Relaxed structures: HfTaVSi6

In HfTaVSi6, one Si atom in 24 (next to 1 Hf, 5 Si, 1 Ta and 3 V) was replaced by Ga or As. All runs used one cell of 36 atoms, in which the atoms and the lattice relaxed.

Ga substituting for Si (next to 1 Hf, 5 Si, 1 Ta and 3 V) in HfTaVSi6 (P2), 1 in 24, relaxed in r2SCAN:
36
Lattice="-4.7982 6.5678 -0.0224 4.8004 6.5695 0.0295 -0.0449 -0.0044 -8.2255" pbc="T T T"
Hf -2.443 6.584 -8.234
Hf 2.343 6.626 -8.188
Si -1.174 2.262 -7.531
Si 1.115 4.367 -7.549
Si -1.181 8.814 -7.518
Si 1.125 10.928 -7.53
Si -0.07 6.523 -6.929
Si -0.066 13.074 -6.938
Ta 1.169 2.166 -6.166
V -1.235 4.377 -6.177
Ta 1.176 8.734 -6.16
V -1.233 10.943 -6.129
Si -2.402 6.516 -5.413
Si 2.401 6.523 -5.376
Si -1.276 2.249 -4.819
Si 1.234 4.355 -4.776
Si -1.281 8.812 -4.812
Si 1.228 10.922 -4.767
Hf -0.024 0.008 -4.115
Hf -0.018 6.58 -4.101
Si -1.274 4.357 -3.451
Si 1.234 2.247 -3.411
Si 1.244 8.815 -3.402
Si -1.274 10.913 -3.434
Si -2.444 6.516 -2.835
Si 2.37 6.509 -2.783
Ta -1.211 2.176 -2.062
V 1.144 4.378 -2.073
Ta -1.208 8.693 -2.081
V 1.225 10.954 -2.065
Si -4.775 6.536 -1.311
Si 0.025 6.52 -1.283
Si 1.157 2.265 -0.7
Si -1.146 4.364 -0.677
Si 1.126 8.849 -0.695
Ga -1.194 10.935 -0.694

Ga substituting for Si (next to 1 Hf, 5 Si, 1 Ta and 3 V) in HfTaVSi6 (P2), 1 in 24, relaxed in PBEsol:
36
Lattice="-4.7746 6.5593 -0.0199 4.7762 6.5605 0.0263 -0.0401 -0.004 -8.1959" pbc="T T T"
Hf -2.426 6.577 -8.203
Hf 2.336 6.617 -8.162
Si -1.171 2.258 -7.503
Si 1.125 4.363 -7.519
Si -1.178 8.802 -7.492
Si 1.131 10.916 -7.503
Si -0.063 6.514 -6.893
Si -0.061 13.059 -6.901
V -1.225 4.372 -6.154
Ta 1.166 2.163 -6.144
Ta 1.173 8.723 -6.139
V -1.225 10.929 -6.107
Si -2.389 6.507 -5.403
Si 2.389 6.513 -5.371
Si -1.261 2.244 -4.802
Si 1.22 4.351 -4.762
Si -1.265 8.798 -4.795
Si 1.213 10.91 -4.753
Hf -0.022 0.01 -4.1
Hf -0.017 6.573 -4.087
Si 1.224 2.241 -3.398
Si -1.256 4.353 -3.436
Si 1.232 8.802 -3.391
Si -1.255 10.902 -3.419
Si -2.429 6.507 -2.812
Si 2.359 6.501 -2.765
Ta -1.204 2.172 -2.054
V 1.139 4.372 -2.067
Ta -1.201 8.684 -2.072
V 1.218 10.939 -2.058
Si -4.751 6.525 -1.315
Si 0.024 6.51 -1.289
Si 1.157 2.259 -0.698
Si -1.151 4.36 -0.677
Si 1.128 8.834 -0.694
Ga -1.194 10.922 -0.692

Ga substituting for Si (next to 1 Hf, 5 Si, 1 Ta and 3 V) in HfTaVSi6 (P2), 1 in 24, relaxed in HSE06:
36
Lattice="-4.7987 6.5521 -0.0235 4.8014 6.5541 0.0309 -0.0471 -0.0047 -8.2222" pbc="T T T"
Hf -2.445 6.568 -8.229
Hf 2.34 6.612 -8.181
Si -1.178 2.264 -7.524
Si 1.115 4.355 -7.542
Si -1.185 8.8 -7.511
Si 1.125 10.899 -7.524
Si -0.073 6.504 -6.928
Si -0.069 13.039 -6.938
Ta 1.169 2.16 -6.164
V -1.238 4.366 -6.176
Ta 1.177 8.713 -6.158
V -1.235 10.914 -6.125
Si -2.403 6.495 -5.408
Si 2.401 6.504 -5.37
Si -1.274 2.25 -4.821
Si 1.232 4.342 -4.778
Si -1.279 8.797 -4.814
Si 1.224 10.893 -4.768
Hf -0.025 0.006 -4.112
Hf -0.018 6.562 -4.096
Si 1.231 2.248 -3.406
Si -1.275 4.344 -3.446
Si 1.243 8.8 -3.397
Si -1.273 10.884 -3.43
Si -2.446 6.496 -2.835
Si 2.369 6.489 -2.783
Ta -1.21 2.171 -2.061
V 1.139 4.367 -2.074
Ta -1.208 8.669 -2.083
V 1.225 10.927 -2.065
Si -4.774 6.518 -1.307
Si 0.025 6.5 -1.28
Si 1.16 2.268 -0.705
Si -1.148 4.352 -0.68
Si 1.129 8.837 -0.699
Ga -1.194 10.907 -0.696

As substituting for Si (next to 1 Hf, 5 Si, 1 Ta and 3 V) in HfTaVSi6 (P2), 1 in 24, relaxed in r2SCAN:
36
Lattice="-4.805 6.5575 -0.0301 4.8037 6.5566 0.0297 -0.0518 0.0002 -8.2233" pbc="T T T"
Si -1.201 2.251 -7.531
Si 1.022 4.354 -7.525
Si -1.187 8.756 -7.488
Si 1.164 10.906 -7.51
Si -0.073 6.513 -6.926
Si -0.06 13.074 -6.923
Ta 1.161 2.162 -6.159
V -1.245 4.372 -6.175
Ta 1.161 8.72 -6.155
V -1.24 10.927 -6.174
Si -2.415 6.505 -5.419
Si 2.391 6.504 -5.39
Si -1.288 2.251 -4.818
Si 1.217 4.351 -4.778
Si -1.291 8.799 -4.818
Si 1.23 10.906 -4.762
Hf -0.026 0.016 -4.109
Hf -0.028 6.575 -4.112
Si -1.285 4.351 -3.457
Si -1.302 10.904 -3.522
Si 1.231 2.256 -3.407
Si 1.23 8.811 -3.401
Si -2.442 6.512 -2.842
Si 2.348 6.521 -2.827
Ta -1.219 2.169 -2.067
V 1.185 4.374 -2.052
Ta -1.214 8.733 -2.066
V 1.191 10.932 -2.043
Si 0.019 6.514 -1.296
Si -4.739 6.585 -1.339
Si 1.133 2.259 -0.685
Si -1.153 4.353 -0.688
Si 1.156 8.796 -0.688
As -1.14 10.913 -0.672
Hf -2.401 6.576 -0.022
Hf 2.404 6.558 0.011

As substituting for Si (next to 1 Hf, 5 Si, 1 Ta and 3 V) in HfTaVSi6 (P2), 1 in 24, relaxed in PBEsol:
36
Lattice="-4.7798 6.55 -0.0268 4.7786 6.5491 0.0263 -0.046 0.0004 -8.1924" pbc="T T T"
Si -1.195 2.246 -7.502
Si 1.04 4.351 -7.495
Si -1.183 8.747 -7.462
Si 1.166 10.895 -7.483
Si -0.067 6.504 -6.892
Si -0.057 13.057 -6.889
V -1.233 4.367 -6.151
V -1.23 10.914 -6.151
Ta 1.159 2.16 -6.137
Ta 1.158 8.71 -6.132
Si -2.399 6.497 -5.407
Si 2.382 6.498 -5.382
Si -1.271 2.247 -4.799
Si 1.204 4.347 -4.762
Si -1.275 8.787 -4.799
Si 1.215 10.895 -4.748
Hf -0.022 0.018 -4.094
Hf -0.025 6.569 -4.097
Si -1.279 10.894 -3.5
Si 1.22 2.251 -3.393
Si -1.263 4.349 -3.439
Si 1.22 8.799 -3.389
Si -2.425 6.504 -2.821
Si 2.34 6.513 -2.806
Ta -1.211 2.166 -2.058
Ta -1.207 8.723 -2.056
V 1.182 4.369 -2.044
V 1.184 10.92 -2.037
Si 0.018 6.506 -1.301
Si -4.718 6.572 -1.34
Si 1.135 2.255 -0.683
Si -1.157 4.35 -0.687
Si 1.153 8.786 -0.686
As -1.143 10.903 -0.672
Hf -2.389 6.569 -0.02
Hf 2.391 6.553 0.008

As substituting for Si (next to 1 Hf, 5 Si, 1 Ta and 3 V) in HfTaVSi6 (P2), 1 in 24, relaxed in HSE06:
36
Lattice="-4.8045 6.5388 -0.0302 4.8029 6.5377 0.0294 -0.0517 0.0005 -8.2184" pbc="T T T"
Si -1.203 2.252 -7.524
Si 1.029 4.34 -7.517
Si -1.19 8.738 -7.486
Si 1.159 10.874 -7.505
Si -0.074 6.491 -6.924
Si -0.06 13.032 -6.923
Ta 1.16 2.156 -6.155
V -1.244 4.36 -6.171
Ta 1.16 8.696 -6.151
V -1.242 10.898 -6.174
Si -2.414 6.482 -5.415
Si 2.39 6.482 -5.386
Si -1.286 2.25 -4.819
Si 1.216 4.337 -4.779
Si -1.289 8.78 -4.818
Si 1.229 10.874 -4.763
Hf -0.026 0.015 -4.107
Hf -0.028 6.555 -4.109
Si -1.284 4.337 -3.454
Si -1.299 10.873 -3.511
Si 1.229 2.255 -3.401
Si 1.227 8.791 -3.397
Si -2.442 6.489 -2.842
Si 2.349 6.498 -2.826
Ta -1.219 2.162 -2.065
Ta -1.213 8.71 -2.065
V 1.189 4.362 -2.049
V 1.186 10.9 -2.042
Si 0.019 6.492 -1.294
Si -4.741 6.56 -1.335
Si 1.137 2.257 -0.686
Si -1.152 4.339 -0.691
Si 1.155 8.777 -0.69
As -1.139 10.881 -0.673
Hf 2.403 6.537 0.01
Hf -2.401 6.554 -0.022
